Ca2Ir2O5 (P4/mmm)

Ca2Ir2O5 was built from Sr2Ir2O5 (P4/mmm; itself made from Sr2Co2O5 by substitution) by replacing Sr by Ca.

Quantum ESPRESSO relaxed the cell in PBEsol, with GBRV 1.5 ultrasoft PBEsol pseudopotentials, cutoffs of 45 Ry for the orbitals and 360 Ry for the density, and Gaussian smearing of 0.1 eV. A copy was also relaxed with the machine-learned potential MACE-MPA-0.

Computing times, on virtual CPUs of a shared server
Method | k-points | One run
PBEsol (Quantum ESPRESSO) | 5×5×8 | 87 s on 8 CPUs
MACE-MPA-0 | n/a | under 1 s on 1 CPU
One run is the wall time to compute the 9-atom cell from scratch, at fixed geometry with those k-points, plus any analysis of its bands, orbitals and charges, which differs between methods.

A machine-learned potential finds that this structure, once disturbed, distorts and gains at least 232 meV per atom. The density of states is a broadened average over interpolated bands, and can be 20% or more from the value at the Fermi level itself. PBEsol often misses the gap of magnetic compounds like this one. The spins were started parallel, and another order may lie lower.

Tetragonal, P4/mmm (No. 123), with a = 5.523 Å, c = 3.813 Å
O 4k (0.251, 0.251, 1/2), 1a (0, 0, 0)
Ca 2f (0, 1/2, 0)
Ir 1b (0, 0, 1/2), 1d (1/2, 1/2, 1/2)

At 0 K, MACE-MPA-0 finds it unstable, with imaginary vibration at the zone centre (down to 260i cm⁻¹).

Property | PBEsol | MACE-MPA-0
Formation energy (eV/atom) | −1.429 | −1.517
Spin moment per atom (μB) | 0.17 | n/a
Volume per atom (Å³) | 12.92 | 13.26
Density of states at E_F (states/eV per atom) | 0.64 | n/a

It has no band gap in PBEsol, and the states at the Fermi level are mainly Ir d and O p.